Relaxed structures: Pb2AuI7

One point defect at a time was put into Pb2AuI7: I vacancy (site 4 of 4); Pb vacancy; I interstitial. The perfect cell has 30 atoms. Its lattice was held, and the atoms relaxed.

Pb2AuI7 (P-1), relaxed in PBEsol:
{"group": "P-1", "cell": {"a": 4.519, "b": 7.478, "c": 12.155, "alpha": 74.92, "beta": 83.43, "gamma": 72.92}, "sites": [["Au", "1a", 0, 0, 0], ["I", "1b", 0, 0, 0.5], ["I", "2i", 0.0098, 0.9077, 0.8022], ["I", "2i", 0.2377, 0.2886, 0.9018], ["I", "2i", 0.303, 0.4657, 0.363], ["Pb", "2i", 0.344, 0.2272, 0.6398]]}

A neutral I vacancy (site 4 of 4) in Pb2AuI7 (P-1), 30-atom cell, relaxed in r2SCAN:
29
Lattice="6.8723 7.3487 0.075 7.0512 -7.3458 0.0877 0.578 4.5764 -12.0188" pbc="T T T"
Au 9.913 4.494 -11.76
I 3.716 2.801 -10.849
I 12.96 2.704 -10.666
I 8.621 2.55 -10.429
I 8.05 -1.535 -9.608
I 5.853 5.769 -9.648
I 10.369 5.806 -9.44
Pb 3.744 3.885 -7.742
Pb 8.068 4.195 -7.69
Pb 6.378 -3.268 -7.598
I 5.983 1.758 -7.625
I 8.318 9.105 -7.602
I 6.008 6.02 -5.988
I 8.34 -1.434 -5.915
I 3.808 -1.323 -5.937
I 8.646 2.673 -4.605
I 3.763 2.949 -4.362
Pb 1.434 0.757 -4.271
Pb 6.015 0.762 -4.319
I 12.957 2.77 -4.324
Pb 10.774 0.469 -3.775
I 4.177 -1.155 -2.382
I 6.378 6.112 -2.319
I 8.781 -1.368 -2.068
I 6.255 1.846 -1.219
I 1.456 1.862 -1.222
I 10.697 1.868 -1.013
Au 4.731 0.01 -0.015
Au 13.884 -0.018 0.135

A neutral I vacancy (site 4 of 4) in Pb2AuI7 (P-1), 30-atom cell, relaxed in PBEsol:
29
Lattice="6.7022 7.1608 0.0279 6.8543 -7.1359 -0.08 0.7517 4.3574 -11.6972" pbc="T T T"
Au 9.822 4.287 -11.613
I 3.699 2.607 -10.633
I 12.737 2.556 -10.607
I 8.445 2.413 -10.319
I 8.04 -1.544 -9.452
I 5.774 5.593 -9.417
I 10.297 5.568 -9.285
Pb 3.703 3.752 -7.551
Pb 12.93 3.911 -7.569
Pb 7.96 4.007 -7.573
I 5.938 1.604 -7.509
I 8.196 8.738 -7.47
I 8.255 -1.409 -5.903
I 3.817 -1.336 -5.878
I 5.928 5.838 -5.886
I 8.498 2.685 -4.529
I 12.712 2.716 -4.406
I 3.804 2.87 -4.28
Pb 1.561 0.674 -4.194
Pb 6.059 0.678 -4.239
Pb 10.615 0.411 -3.881
I 4.042 -1.154 -2.442
I 8.481 -1.302 -2.257
I 6.278 5.904 -2.344
I 1.514 1.841 -1.181
I 6.141 1.818 -1.205
I 10.519 1.816 -1.126
Au 4.535 0.03 -0.082
Au 6.705 7.14 0.006

A neutral Pb vacancy in Pb2AuI7 (P-1), 30-atom cell, relaxed in r2SCAN:
29
Lattice="6.8723 7.3487 0.075 7.0512 -7.3458 0.0877 0.578 4.5764 -12.0188" pbc="T T T"
Au 0.618 4.545 -11.93
I 8.124 2.393 -11.36
I 3.754 2.789 -10.835
I 12.91 2.824 -10.587
I 5.768 5.729 -9.677
I 8.228 -1.578 -9.508
I 10.843 6.217 -9.281
I 10.64 1.733 -7.808
Pb 3.834 3.896 -7.66
I 6.133 1.764 -7.599
I 8.389 8.996 -7.594
Pb 13.043 3.591 -7.324
Pb 8.332 3.891 -7.13
I 10.773 6.018 -6.282
I 6.054 5.945 -6.028
I 8.504 -1.324 -5.713
I 3.707 2.889 -4.37
Pb 1.196 0.721 -4.253
Pb 6.144 0.966 -4.171
I 12.908 2.742 -4.229
I 8.521 3.024 -4.211
I 8.709 -1.126 -2.81
I 4.273 -1.212 -2.374
I 6.32 6.158 -2.149
I 1.563 1.738 -1.199
I 6.147 1.947 -1.144
Au 9.104 -0.347 -0.15
I 10.558 1.821 -0.185
Au 4.706 0.015 -0.019

A neutral Pb vacancy in Pb2AuI7 (P-1), 30-atom cell, relaxed in PBEsol:
29
Lattice="6.7022 7.1608 0.0279 6.8543 -7.1359 -0.08 0.7517 4.3574 -11.6972" pbc="T T T"
Au 0.77 4.32 -11.619
I 8.061 2.23 -11.225
I 3.75 2.627 -10.609
I 12.596 2.704 -10.527
I 8.159 -1.562 -9.382
I 5.819 5.508 -9.428
I 10.708 6.024 -9.113
I 10.447 1.64 -7.852
I 6.073 1.643 -7.497
Pb 3.764 3.781 -7.508
I 8.257 8.668 -7.5
Pb 12.812 3.542 -7.3
Pb 8.207 3.778 -7.102
I 3.896 -1.307 -6.163
I 5.966 5.774 -5.91
I 8.35 -1.338 -5.771
I 12.652 2.651 -4.301
I 3.697 2.822 -4.287
Pb 1.338 0.619 -4.158
Pb 6.103 0.865 -4.18
I 8.454 2.897 -4.184
I 8.469 -1.21 -2.835
I 4.135 -1.216 -2.432
I 6.178 5.944 -2.191
I 1.597 1.697 -1.166
I 6.092 1.895 -1.182
Au 8.991 -0.371 -0.255
I 10.324 1.861 -0.31
Au 4.595 0.014 -0.088

A neutral I interstitial in Pb2AuI7 (P-1), 30-atom cell, relaxed in r2SCAN:
{"group": "P-1", "cell": {"a": 10.062, "b": 10.183, "c": 12.874, "alpha": 76.5, "beta": 73.54, "gamma": 86.91}, "sites": [["Au", "1g", 0, 0.5, 0.5], ["Au", "2i", 0.3427, 0.1618, 0.4969], ["I", "1a", 0, 0, 0], ["I", "1h", 0.5, 0.5, 0.5], ["I", "2i", 0.0059, 0.658, 0.8617], ["I", "2i", 0.1388, 0.1874, 0.3996], ["I", "2i", 0.1538, 0.0661, 0.691], ["I", "2i", 0.1755, 0.6074, 0.3007], ["I", "2i", 0.1981, 0.4933, 0.6048], ["I", "2i", 0.3245, 0.0078, 0.1376], ["I", "2i", 0.3303, 0.6651, 0.9963], ["I", "2i", 0.3426, 0.3196, 0.8634], ["I", "2i", 0.4564, 0.8699, 0.4013], ["I", "2i", 0.4744, 0.7389, 0.7013], ["Pb", "2i", 0.0136, 0.3386, 0.8809], ["Pb", "2i", 0.3153, 0.3146, 0.1381], ["Pb", "2i", 0.3588, 0.013, 0.8563]]}

A neutral I interstitial in Pb2AuI7 (P-1), 30-atom cell, relaxed in PBEsol:
{"group": "P-1", "cell": {"a": 9.808, "b": 9.895, "c": 12.505, "alpha": 78.34, "beta": 72.97, "gamma": 86.95}, "sites": [["Au", "1g", 0, 0.5, 0.5], ["Au", "2i", 0.3453, 0.1614, 0.4979], ["I", "1a", 0, 0, 0], ["I", "1h", 0.5, 0.5, 0.5], ["I", "2i", 0.0089, 0.6595, 0.8624], ["I", "2i", 0.1336, 0.1922, 0.4035], ["I", "2i", 0.1492, 0.0733, 0.6972], ["I", "2i", 0.185, 0.6042, 0.2969], ["I", "2i", 0.1955, 0.4995, 0.6097], ["I", "2i", 0.3164, 0.0112, 0.1382], ["I", "2i", 0.3295, 0.6675, 0.996], ["I", "2i", 0.3517, 0.3251, 0.8616], ["I", "2i", 0.4469, 0.8695, 0.4025], ["I", "2i", 0.4663, 0.7426, 0.7054], ["Pb", "2i", 0.0245, 0.3322, 0.8747], ["Pb", "2i", 0.3107, 0.3282, 0.141], ["Pb", "2i", 0.3646, 0.0072, 0.8582]]}
